Relaxed structures: Zr5C4N

Films of Zr5C4N with (010) faces were cut to different thicknesses. Each has the bulk's composition, and bare surfaces. The in-plane lattice was held at the bulk's, and all atoms relaxed.

The (010) surface of Zr5C4N (Immm), 4.6 Å film, relaxed in r2SCAN:
20
Lattice="16.5852 0 0 0 3.3175 0 0 0 15.3209" pbc="T T F"
C 3.272 0 6.547
C 6.63 0 6.523
C 9.955 0 6.523
C 13.314 0 6.547
Zr 4.963 1.659 6.543
Zr 8.293 1.659 6.538
Zr 11.622 1.659 6.543
N 0 0 6.627
Zr 1.675 1.659 6.617
Zr 14.91 1.659 6.617
Zr 6.617 0 8.704
Zr 9.968 0 8.704
N 8.293 1.659 8.694
Zr 0 0 8.783
Zr 3.329 0 8.778
Zr 13.256 0 8.778
C 1.663 1.659 8.798
C 5.021 1.659 8.774
C 11.564 1.659 8.774
C 14.923 1.659 8.798

The (010) surface of Zr5C4N (Immm), 4.6 Å film, relaxed in PBEsol:
20
Lattice="16.4404 0 0 0 3.2894 0 0 0 15.3209" pbc="T T F"
C 3.246 0 6.542
C 6.572 0 6.513
C 9.868 0 6.513
C 13.194 0 6.542
Zr 4.918 1.645 6.549
Zr 8.22 1.645 6.538
Zr 11.523 1.645 6.549
N 0 0 6.619
Zr 1.652 1.645 6.624
Zr 14.788 1.645 6.624
Zr 6.568 0 8.697
Zr 9.872 0 8.697
N 8.22 1.645 8.701
Zr 0 0 8.783
Zr 3.302 0 8.772
Zr 13.138 0 8.772
C 1.648 1.645 8.808
C 4.974 1.645 8.779
C 11.467 1.645 8.779
C 14.793 1.645 8.808

The (010) surface of Zr5C4N (Immm), 7.0 Å film, relaxed in r2SCAN:
30
Lattice="16.5852 0 0 0 3.3175 0 0 0 17.6417" pbc="T T F"
N 0 0 6.528
C 3.275 0 6.479
C 6.638 0 6.503
C 9.947 0 6.503
C 13.31 0 6.479
Zr 1.663 1.659 6.588
Zr 4.973 1.659 6.557
Zr 8.293 1.659 6.6
Zr 11.613 1.659 6.557
Zr 14.922 1.659 6.588
Zr 0 0 8.821
Zr 3.327 0 8.821
Zr 6.606 0 8.821
Zr 9.979 0 8.821
Zr 13.258 0 8.821
C 1.646 1.659 8.821
C 4.991 1.659 8.821
N 8.293 1.659 8.821
C 11.594 1.659 8.821
C 14.939 1.659 8.821
Zr 8.293 1.659 11.041
N 0 0 11.113
C 6.638 0 11.139
C 9.947 0 11.139
Zr 1.663 1.659 11.054
Zr 4.973 1.659 11.085
Zr 11.613 1.659 11.085
Zr 14.922 1.659 11.054
C 3.275 0 11.162
C 13.31 0 11.162

The (010) surface of Zr5C4N (Immm), 7.0 Å film, relaxed in PBEsol:
30
Lattice="16.4404 0 0 0 3.2894 0 0 0 17.6417" pbc="T T F"
N 0 0 6.53
C 3.254 0 6.492
C 6.581 0 6.515
C 9.859 0 6.515
C 13.187 0 6.492
Zr 1.638 1.645 6.605
Zr 4.923 1.645 6.576
Zr 8.22 1.645 6.621
Zr 11.517 1.645 6.576
Zr 14.803 1.645 6.605
Zr 0 0 8.821
Zr 3.294 0 8.821
Zr 6.55 0 8.821
Zr 9.89 0 8.821
Zr 13.146 0 8.821
C 1.631 1.645 8.821
C 4.942 1.645 8.821
N 8.22 1.645 8.821
C 11.498 1.645 8.821
C 14.809 1.645 8.821
Zr 1.638 1.645 11.037
Zr 8.22 1.645 11.021
Zr 14.803 1.645 11.037
N 0 0 11.112
C 3.254 0 11.149
C 6.581 0 11.127
C 9.859 0 11.127
C 13.187 0 11.149
Zr 4.923 1.645 11.066
Zr 11.517 1.645 11.066
